Crystal record: PdTe2Br6 (P-1)

This crystal was built from PdSe2Br6 (P-1) by replacing Se by Te.

Method
The geometry is from r2SCAN+D3(BJ) (our DFT code, 500 eV cutoff) under symmetry constraints. Values from the hybrid HSE06+D3 (VASP) and rVV10 (our DFT code) follow a separate relaxation.

Computing times, on virtual CPUs of a shared AMD EPYC server
Method | k-points | One run
r2SCAN+D3(BJ) (our DFT code) | 6×4×3 | 2 min on 1 CPU
r2SCAN+D3(BJ) (VASP) | 6×4×3 | not given
rVV10 (our DFT code) | 6×4×3 | 83 s on 1 CPU
rSCAN (GPAW) | 6×4×3 | not given
SCAN+rVV10 (VASP) | 6×4×3 | not given
HSE06+D3 (VASP) | 3×2×2 | not given
HSEsol (our DFT code) | 4×3×2 | 2.1 min on 1 CPU
One run is the wall time to compute the 9-atom cell from scratch, at fixed geometry with those k-points, plus any analysis of its bands, orbitals and charges, which differs between methods. Semilocal runs correct the energies, forces and stresses of HSE06+D3 (VASP) and HSEsol (our DFT code) for a coarse k-mesh, and a single run's time leaves them out.

Spin-orbit coupling is left out of the properties listed below, though the crystal holds Te. The formation energy's elemental references include the Br2 molecule. HSE06+D3 (VASP): In tests on layered crystals, this functional mostly had a layer's own lattice within 1%, but put the layers 2 to 3% too far apart. The HSE06+D3 k-mesh is coarse, which can put its gap about 0.1 eV off.

Structure
The crystal is triclinic (P-1). Its primitive cell in POSCAR format:
PdTe2Br6
1.0
5.1417 -0.1497 0.0435
-0.7968 6.6959 -0.2424
-0.9272 -2.4774 8.8076
Te Br Pd
2 6 1
Direct
0.3619 0.256 0.2076
0.6381 0.744 0.7924
0.0979 0.5501 0.2257
0.9021 0.4499 0.7743
0.2751 0.197 0.4564
0.7249 0.803 0.5436
0.3177 0.1103 0.841
0.6823 0.8897 0.159
0 0 0

Properties
Property | r2SCAN+D3(BJ) | HSE06+D3 | rVV10
Band gap (eV) | 1.24 | 2.13 | 0.83
Formation energy (eV/atom) | −0.565 | n/a | −0.567
Volume per atom (Å³) | 33.27 | 35.75 | 33.23
Bulk modulus (GPa) | 11 | 7 | 15
Harmonic-mean electron mass (m_e) | 0.826 | n/a | 0.709

In r2SCAN+D3(BJ) the gap is indirect; the valence edge is mainly Te p and Br p; the conduction edge is mainly Te p, Pd d and Br p. Local-orbital optB88-vdW in the program SIESTA has no result, as its relaxation didn't settle in 14 steps. The machine-learned potential SevenNet-0+D3(BJ) has no result, as it relaxes the crystal to another structure.

Stability
At 0 K, rVV10 finds no imaginary vibration at the zone centre.